Relaxed structures: FeOBr

In FeOBr, every Br atom was replaced by Cl or I. Each began in the structure of FeOBr, and the atoms and the lattice relaxed within its symmetry.

FeOBr (P2/c), spin-polarized, relaxed in rVV10 (our DFT code):
{"group": "P2/c", "cell": {"a": 3.519, "b": 8.297, "c": 5.05, "beta": 133.14}, "sites": [["Br", "2f", 0.5, 0.3325, 0.75], ["Fe", "2e", 0, 0.1121, 0.75], ["O", "2f", 0.5, 0.0458, 0.25]]}

FeOBr (P2/c), spin-polarized, relaxed in LDA (VASP):
{"group": "P2/c", "cell": {"a": 3.392, "b": 7.92, "c": 4.873, "beta": 132.68}, "sites": [["Br", "2f", 0.5, 0.3336, 0.75], ["Fe", "2e", 0, 0.1126, 0.75], ["O", "2f", 0.5, 0.0472, 0.25]]}

FeOBr (P2/c), spin-polarized, relaxed in BEEF-vdW (VASP):
{"group": "P2/c", "cell": {"a": 3.507, "b": 8.86, "c": 5.09, "beta": 132.67}, "sites": [["Br", "2f", 0.5, 0.3119, 0.75], ["Fe", "2e", 0, 0.1029, 0.75], ["O", "2f", 0.5, 0.0407, 0.25]]}

FeOCl (P2/c), spin-polarized, relaxed in rVV10 (our DFT code):
{"group": "P2/c", "cell": {"a": 3.41, "b": 7.798, "c": 4.959, "beta": 132.45}, "sites": [["Cl", "2f", 0.5, 0.3362, 0.75], ["Fe", "2e", 0, 0.1252, 0.75], ["O", "2f", 0.5, 0.0541, 0.25]]}

FeOCl (P2/c), spin-polarized, relaxed in BEEF-vdW (VASP):
{"group": "P2/c", "cell": {"a": 3.397, "b": 8.258, "c": 4.996, "beta": 131.95}, "sites": [["Cl", "2f", 0.5, 0.3184, 0.75], ["Fe", "2e", 0, 0.1159, 0.75], ["O", "2f", 0.5, 0.0486, 0.25]]}

FeOI (P2/c), spin-polarized, relaxed in rVV10 (our DFT code):
{"group": "P2/c", "cell": {"a": 3.677, "b": 8.964, "c": 5.216, "beta": 133.94}, "sites": [["Fe", "2e", 0, 0.0939, 0.75], ["I", "2f", 0.5, 0.3254, 0.75], ["O", "2f", 0.5, 0.0354, 0.25]]}

FeOI (P2/c), spin-polarized, relaxed in LDA (VASP):
{"group": "P2/c", "cell": {"a": 3.534, "b": 8.553, "c": 5.012, "beta": 133.34}, "sites": [["Fe", "2e", 0, 0.0946, 0.75], ["I", "2f", 0.5, 0.327, 0.75], ["O", "2f", 0.5, 0.0361, 0.25]]}

FeOCl (P2/c), held on the lattice of FeOBr, spin-polarized, relaxed in rVV10 (our DFT code):
{"group": "P2/c", "cell": {"a": 3.519, "b": 8.294, "c": 5.05, "beta": 133.14}, "sites": [["Cl", "2f", 0.5, 0.3131, 0.75], ["Fe", "2e", 0, 0.1164, 0.75], ["O", "2f", 0.5, 0.0501, 0.25]]}

FeOCl (P2/c), held on the lattice of FeOBr, spin-polarized, relaxed in BEEF-vdW (VASP):
{"group": "P2/c", "cell": {"a": 5.169, "b": 8.858, "c": 5.091, "beta": 93.73}, "sites": [["Cl", "4g", 0.25, 0.2936, 0.5], ["Fe", "2e", 0, 0.1065, 0.25], ["Fe", "2f", 0.5, 0.1066, 0.75], ["O", "4g", 0.25, 0.0445, 0.9999]]}
